Relaxed structures: La2NiN2

In La2NiN2, every N atom was replaced by C, O, P or As. Each began in the structure of La2NiN2, and the atoms and the lattice relaxed within its symmetry.

La2NiN2 (I4/mmm), relaxed in TM (VASP):
{"group": "I4/mmm", "cell": {"a": 3.732, "c": 12.032}, "sites": [["La", "4e", 0, 0, 0.3547], ["N", "4e", 0, 0, 0.1557], ["Ni", "2a", 0, 0, 0]]}

La2NiN2 (I4/mmm), relaxed in HSE12 (our DFT code):
{"group": "I4/mmm", "cell": {"a": 3.737, "c": 12.134}, "sites": [["La", "4e", 0, 0, 0.3525], ["N", "4e", 0, 0, 0.1571], ["Ni", "2a", 0, 0, 0]]}

La2NiN2 (I4/mmm), relaxed in LDA (CP2K):
{"group": "I4/mmm", "cell": {"a": 3.715, "c": 11.828}, "sites": [["La", "4e", 0, 0, 0.3548], ["N", "4e", 0, 0, 0.1535], ["Ni", "2a", 0, 0, 0]]}

La2NiC2 (I4/mmm), relaxed in PBEsol (our DFT code):
{"group": "I4/mmm", "cell": {"a": 3.839, "c": 12.264}, "sites": [["C", "4e", 0, 0, 0.1467], ["La", "4e", 0, 0, 0.3583], ["Ni", "2a", 0, 0, 0]]}

La2NiC2 (I4/mmm), relaxed in TM (VASP):
{"group": "I4/mmm", "cell": {"a": 3.857, "c": 12.315}, "sites": [["C", "4e", 0, 0, 0.1469], ["La", "4e", 0, 0, 0.3588], ["Ni", "2a", 0, 0, 0]]}

La2NiC2 (I4/mmm), relaxed in HSE06 (our DFT code):
{"group": "I4/mmm", "cell": {"a": 3.89, "c": 12.346}, "sites": [["C", "4e", 0, 0, 0.145], ["La", "4e", 0, 0, 0.3567], ["Ni", "2a", 0, 0, 0]]}

La2NiC2 (I4/mmm), relaxed in HSE12 (our DFT code):
{"group": "I4/mmm", "cell": {"a": 3.894, "c": 12.328}, "sites": [["C", "4e", 0, 0, 0.1447], ["La", "4e", 0, 0, 0.3566], ["Ni", "2a", 0, 0, 0]]}

La2NiO2 (I4/mmm), spin-polarized, relaxed in PBEsol (our DFT code) (doubtful: the cell's symmetry or starting geometry may have kept it from a lower structure):
{"group": "I4/mmm", "cell": {"a": 3.485, "c": 13.585}, "sites": [["La", "4e", 0, 0, 0.3589], ["Ni", "2a", 0, 0, 0], ["O", "4e", 0, 0, 0.1779]]}

La2NiO2 (I4/mmm), spin-polarized, relaxed in HSE06 (our DFT code):
{"group": "I4/mmm", "cell": {"a": 3.548, "c": 13.733}, "sites": [["La", "4e", 0, 0, 0.3573], ["Ni", "2a", 0, 0, 0], ["O", "4e", 0, 0, 0.1759]]}

La2NiO2 (I4/mmm), spin-polarized, relaxed in HSE12 (our DFT code):
{"group": "I4/mmm", "cell": {"a": 3.543, "c": 13.826}, "sites": [["La", "4e", 0, 0, 0.3568], ["Ni", "2a", 0, 0, 0], ["O", "4e", 0, 0, 0.1772]]}

La2NiP2 (I4/mmm), relaxed in PBEsol (our DFT code):
{"group": "I4/mmm", "cell": {"a": 4.155, "c": 13.713}, "sites": [["La", "4e", 0, 0, 0.3597], ["Ni", "2a", 0, 0, 0], ["P", "4e", 0, 0, 0.1546]]}

La2NiP2 (I4/mmm), relaxed in HSE06 (our DFT code):
{"group": "I4/mmm", "cell": {"a": 4.207, "c": 14.047}, "sites": [["La", "4e", 0, 0, 0.3553], ["Ni", "2a", 0, 0, 0], ["P", "4e", 0, 0, 0.1523]]}

La2NiP2 (I4/mmm), relaxed in HSE12 (our DFT code):
{"group": "I4/mmm", "cell": {"a": 4.21, "c": 14.076}, "sites": [["La", "4e", 0, 0, 0.3549], ["Ni", "2a", 0, 0, 0], ["P", "4e", 0, 0, 0.1521]]}

La2NiAs2 (I4/mmm), unstable to distortion according to a learned potential, relaxed in PBEsol (our DFT code):
{"group": "I4/mmm", "cell": {"a": 4.238, "c": 14.138}, "sites": [["As", "4e", 0, 0, 0.1571], ["La", "4e", 0, 0, 0.3617], ["Ni", "2a", 0, 0, 0]]}

La2NiAs2 (I4/mmm), unstable to distortion according to a learned potential, relaxed in HSE06 (our DFT code):
{"group": "I4/mmm", "cell": {"a": 4.296, "c": 14.528}, "sites": [["As", "4e", 0, 0, 0.1543], ["La", "4e", 0, 0, 0.3564], ["Ni", "2a", 0, 0, 0]]}

La2NiAs2 (I4/mmm), unstable to distortion according to a learned potential, relaxed in HSE12 (our DFT code):
{"group": "I4/mmm", "cell": {"a": 4.299, "c": 14.566}, "sites": [["As", "4e", 0, 0, 0.1541], ["La", "4e", 0, 0, 0.3559], ["Ni", "2a", 0, 0, 0]]}

La2NiAs2 (I4/mmm), unstable to distortion according to a learned potential, relaxed in LDA (CP2K):
{"group": "I4/mmm", "cell": {"a": 4.215, "c": 14.05}, "sites": [["As", "4e", 0, 0, 0.1564], ["La", "4e", 0, 0, 0.3615], ["Ni", "2a", 0, 0, 0]]}

La2NiO2 (I4/mmm), held on the lattice of La2NiN2, relaxed in r2SCAN (our DFT code):
{"group": "I4/mmm", "cell": {"a": 3.76, "c": 12.044}, "sites": [["La", "4e", 0, 0, 0.3587], ["Ni", "2a", 0, 0, 0], ["O", "4e", 0, 0, 0.1563]]}

La2NiO2 (I4/mmm), held on the lattice of La2NiN2, relaxed in PBEsol (our DFT code):
{"group": "I4/mmm", "cell": {"a": 3.721, "c": 11.916}, "sites": [["La", "4e", 0, 0, 0.3569], ["Ni", "2a", 0, 0, 0], ["O", "4e", 0, 0, 0.1558]]}

La2NiO2 (I4/mmm), held on the lattice of La2NiN2, relaxed in TM (VASP):
{"group": "I4/mmm", "cell": {"a": 3.732, "c": 12.034}, "sites": [["La", "4e", 0, 0, 0.3581], ["Ni", "2a", 0, 0, 0], ["O", "4e", 0, 0, 0.1569]]}

La2NiO2 (I4/mmm), held on the lattice of La2NiN2, relaxed in HSE06 (our DFT code):
{"group": "I4/mmm", "cell": {"a": 3.739, "c": 12.123}, "sites": [["La", "4e", 0, 0, 0.3569], ["Ni", "2a", 0, 0, 0], ["O", "4e", 0, 0, 0.1556]]}

La2NiO2 (I4/mmm), held on the lattice of La2NiN2, relaxed in HSE12 (our DFT code):
{"group": "I4/mmm", "cell": {"a": 3.737, "c": 12.139}, "sites": [["La", "4e", 0, 0, 0.3568], ["Ni", "2a", 0, 0, 0], ["O", "4e", 0, 0, 0.1554]]}
